Relaxed structures: PH4Br

Shear strain was applied to PH4Br between [100] and [001]. The strain is the decrease of the right angle between them, in hundredths of a radian. Only the atoms relaxed in the strained cells.

PH4Br (P4/nmm), +1.5% shear strain between [100] and [001], relaxed in HSE06+D3 (VASP):
{"group": "P2_1/m", "cell": {"a": 4.353, "b": 6.004, "c": 6.004, "beta": 90.86}, "sites": [["Br", "2e", 0.3875, 0.25, 0.7495], ["H", "2e", 0.1876, 0.75, 0.563], ["H", "2e", 0.1895, 0.75, 0.9412], ["H", "4f", 0.1888, 0.0609, 0.2511], ["P", "2e", 0.0002, 0.25, 0.2497]]}

PH4Br (P4/nmm), +1.5% shear strain between [100] and [001], relaxed in rVV10 (our DFT code):
{"group": "P2_1/m", "cell": {"a": 4.342, "b": 5.983, "c": 5.983, "beta": 90.86}, "sites": [["Br", "2e", 0.3931, 0.25, 0.7497], ["H", "2e", 0.1904, 0.75, 0.5601], ["H", "2e", 0.1921, 0.75, 0.9436], ["H", "4f", 0.1916, 0.0582, 0.2515], ["P", "2e", 0.0002, 0.25, 0.25]]}

PH4Br (P4/nmm), +1.5% shear strain between [100] and [001], relaxed in r2SCAN+D3(BJ) (our DFT code):
{"group": "P2_1/m", "cell": {"a": 4.348, "b": 5.925, "c": 5.925, "beta": 90.86}, "sites": [["Br", "2e", 0.3858, 0.25, 0.7499], ["H", "2e", 0.1886, 0.75, 0.5602], ["H", "2e", 0.1901, 0.75, 0.9437], ["H", "4f", 0.1895, 0.0582, 0.2515], ["P", "2e", 0.0001, 0.25, 0.2499]]}

PH4Br (P4/nmm), +3% shear strain between [100] and [001], relaxed in HSE06+D3 (VASP):
{"group": "P2_1/m", "cell": {"a": 4.353, "b": 6.004, "c": 6.005, "beta": 91.72}, "sites": [["Br", "2e", 0.3873, 0.25, 0.749], ["H", "2e", 0.1864, 0.75, 0.5648], ["H", "2e", 0.1905, 0.75, 0.9431], ["H", "4f", 0.1888, 0.0609, 0.2522], ["P", "2e", 0.0002, 0.25, 0.2494]]}

PH4Br (P4/nmm), +3% shear strain between [100] and [001], relaxed in rVV10 (our DFT code):
{"group": "P2_1/m", "cell": {"a": 4.343, "b": 5.983, "c": 5.983, "beta": 91.72}, "sites": [["Br", "2e", 0.3928, 0.25, 0.7493], ["H", "2e", 0.1896, 0.75, 0.5621], ["H", "2e", 0.1926, 0.75, 0.9454], ["H", "4f", 0.1919, 0.0583, 0.253], ["P", "2e", 0.0005, 0.25, 0.2499]]}

PH4Br (P4/nmm), +3% shear strain between [100] and [001], relaxed in r2SCAN+D3(BJ) (our DFT code):
{"group": "P2_1/m", "cell": {"a": 4.349, "b": 5.925, "c": 5.926, "beta": 91.72}, "sites": [["Br", "2e", 0.3856, 0.25, 0.7498], ["H", "2e", 0.1878, 0.75, 0.5622], ["H", "2e", 0.1906, 0.75, 0.9457], ["H", "4f", 0.1898, 0.0582, 0.2529], ["P", "2e", 0.0004, 0.25, 0.2498]]}

PH4Br (P4/nmm), +4.5% shear strain between [100] and [001], relaxed in HSE06+D3 (VASP):
{"group": "P2_1/m", "cell": {"a": 4.354, "b": 6.004, "c": 6.006, "beta": 92.58}, "sites": [["Br", "2e", 0.3869, 0.25, 0.7486], ["H", "2e", 0.1851, 0.75, 0.567], ["H", "2e", 0.1908, 0.75, 0.9451], ["H", "4f", 0.1896, 0.0609, 0.2534], ["P", "2e", 0.0009, 0.25, 0.2491]]}

PH4Br (P4/nmm), +4.5% shear strain between [100] and [001], relaxed in rVV10 (our DFT code):
{"group": "P2_1/m", "cell": {"a": 4.343, "b": 5.983, "c": 5.984, "beta": 92.58}, "sites": [["Br", "2e", 0.3924, 0.25, 0.7492], ["H", "2e", 0.1883, 0.75, 0.564], ["H", "2e", 0.1931, 0.75, 0.9473], ["H", "4f", 0.1924, 0.0582, 0.2544], ["P", "2e", 0.001, 0.25, 0.2498]]}

PH4Br (P4/nmm), +4.5% shear strain between [100] and [001], relaxed in r2SCAN+D3(BJ) (our DFT code):
{"group": "P2_1/m", "cell": {"a": 4.349, "b": 5.925, "c": 5.927, "beta": 92.58}, "sites": [["Br", "2e", 0.3852, 0.25, 0.7498], ["H", "2e", 0.1868, 0.75, 0.5643], ["H", "2e", 0.1909, 0.75, 0.9477], ["H", "4f", 0.1903, 0.0582, 0.2544], ["P", "2e", 0.0008, 0.25, 0.2496]]}

PH4Br (P4/nmm), +4.5% shear strain between [100] and [001], relaxed in LDA (GPAW):
{"group": "P2_1/m", "cell": {"a": 4.181, "b": 5.736, "c": 5.738, "beta": 92.58}, "sites": [["Br", "2e", 0.3942, 0.25, 0.7481], ["H", "2e", 0.1996, 0.75, 0.554], ["H", "2e", 0.2043, 0.75, 0.9567], ["H", "4f", 0.2029, 0.0485, 0.2554], ["P", "2e", 0.0006, 0.25, 0.2506]]}
